Relaxed structures: MoN

In MoN, one Mo atom in 16 (site 1 of 2) was replaced by Rh or Lu. All runs used one cell of 32 atoms, in which the atoms and the lattice relaxed.

Rh substituting for Mo (site 1 of 2) in MoN (P63/mmc), 1 in 16, relaxed in r2SCAN:
32
Lattice="5.7024 -0.0058 0.0116 -2.8562 4.9356 -0.0117 0.0232 -0.0135 11.4177" pbc="T T T"
Mo -1.372 2.391 0.001
Mo 0.089 4.922 0.001
N 2.847 1.643 1.459
N -0.008 1.684 1.541
N -1.344 4.062 1.542
N 1.383 4.094 1.541
Mo 5.706 -0.008 2.827
Mo -1.408 2.473 2.869
Mo 1.417 2.468 2.859
Mo 0 4.912 2.869
N 0.002 1.635 4.227
N 2.846 1.643 4.232
N -1.43 4.112 4.217
N 1.431 4.11 4.227
Mo 2.846 -0.005 5.714
Mo 1.407 2.473 5.7
Mo 4.275 2.468 5.714
Mo -2.843 4.926 5.678
N 1.419 0.818 7.189
N 4.279 0.816 7.179
N -0.011 3.293 7.168
N 2.847 3.291 7.189
Mo 1.443 2.453 8.54
Mo 2.844 0.012 8.553
Mo 5.694 -0.001 8.577
Mo 4.258 2.461 8.553
N 4.242 0.837 9.86
N 1.484 0.858 9.901
N 2.845 3.215 9.901
N 0.001 3.286 9.902
Rh -2.651 4.817 11.306
Mo 1.371 2.495 11.407

Rh substituting for Mo (site 1 of 2) in MoN (P63/mmc), 1 in 16, relaxed in PBEsol:
32
Lattice="5.6695 -0.0027 0.0071 -2.8371 4.9088 -0.007 0.0142 -0.008 11.3225" pbc="T T T"
Mo -1.377 2.425 0.002
Mo 0.044 4.886 0.001
N 2.834 1.634 1.431
N -0.003 1.683 1.517
N -1.35 4.05 1.517
N 1.374 4.067 1.517
Mo 0.003 -0.002 2.789
Mo -1.4 2.46 2.843
Mo 1.409 2.457 2.838
Mo 0.002 4.889 2.843
N 0.003 1.628 4.202
N 2.834 1.635 4.203
N -1.421 4.091 4.197
N 1.424 4.089 4.202
Mo 5.673 -0.005 5.646
Mo 2.833 -0.005 5.664
Mo 1.409 2.457 5.656
Mo 4.253 2.454 5.664
N 1.412 0.814 7.118
N 4.253 0.815 7.114
N -0.004 3.273 7.098
N 2.833 3.276 7.118
Mo 2.83 0.014 8.482
Mo 5.662 0.001 8.496
Mo 1.436 2.442 8.474
Mo 4.235 2.448 8.482
N 1.469 0.846 9.828
N 4.213 0.838 9.802
N 2.834 3.211 9.828
N 0.005 3.268 9.832
Rh -2.731 4.849 11.212
Mo 1.391 2.468 11.316

Lu substituting for Mo (site 1 of 2) in MoN (P63/mmc), 1 in 16, relaxed in r2SCAN:
{"group": "P-3m1", "cell": {"a": 5.726, "c": 11.427}, "sites": [["Lu", "1a", 0, 0, 0], ["Mo", "1b", 0, 0, 0.5], ["Mo", "2c", 0, 0, 0.2521], ["Mo", "3e", 0, 0.5, 0], ["Mo", "3f", 0, 0.5, 0.5], ["Mo", "6i", 0.0027, 0.5013, 0.2517], ["N", "2d", "1/3", "2/3", 0.6304], ["N", "2d", "1/3", "2/3", 0.8707], ["N", "6i", 0.1668, 0.3336, 0.3715], ["N", "6i", 0.1699, 0.3398, 0.1349]]}

Lu substituting for Mo (site 1 of 2) in MoN (P63/mmc), 1 in 16, relaxed in PBEsol:
{"group": "P-3m1", "cell": {"a": 5.696, "c": 11.336}, "sites": [["Lu", "1a", 0, 0, 0], ["Mo", "1b", 0, 0, 0.5], ["Mo", "2c", 0, 0, 0.2518], ["Mo", "3e", 0, 0.5, 0], ["Mo", "3f", 0, 0.5, 0.5], ["Mo", "6i", 0.0023, 0.5012, 0.2517], ["N", "2d", "1/3", "2/3", 0.6294], ["N", "2d", "1/3", "2/3", 0.8717], ["N", "6i", 0.1667, 0.3334, 0.3722], ["N", "6i", 0.1704, 0.3408, 0.1338]]}

Lu substituting for Mo (site 1 of 2) in MoN (P63/mmc), 1 in 16, relaxed in HSE06:
{"group": "P-3m1", "cell": {"a": 5.686, "c": 11.356}, "sites": [["Lu", "1a", 0, 0, 0], ["Mo", "1b", 0, 0, 0.5], ["Mo", "2c", 0, 0, 0.2525], ["Mo", "3e", 0, 0.5, 0], ["Mo", "3f", 0, 0.5, 0.5], ["Mo", "6i", 0.0027, 0.5013, 0.2519], ["N", "2d", "1/3", "2/3", 0.6307], ["N", "2d", "1/3", "2/3", 0.8698], ["N", "6i", 0.1669, 0.3339, 0.3712], ["N", "6i", 0.1702, 0.3403, 0.1361]]}
